Relaxed structures: Sm

Films of Sm with (0001) faces were cut to different thicknesses. Each has the bulk's composition, and bare surfaces. The in-plane lattice was held at the bulk's, and all atoms relaxed.

The (0001) surface of Sm (P63/mmc), 6.1 Å film, spin-polarized, relaxed in PBE (VASP):
2
Lattice="3.8133 0 0 -1.9066 3.3024 0 0 0 16.0607" pbc="T T F"
Sm 0 2.202 6.557
Sm 1.907 1.101 9.503
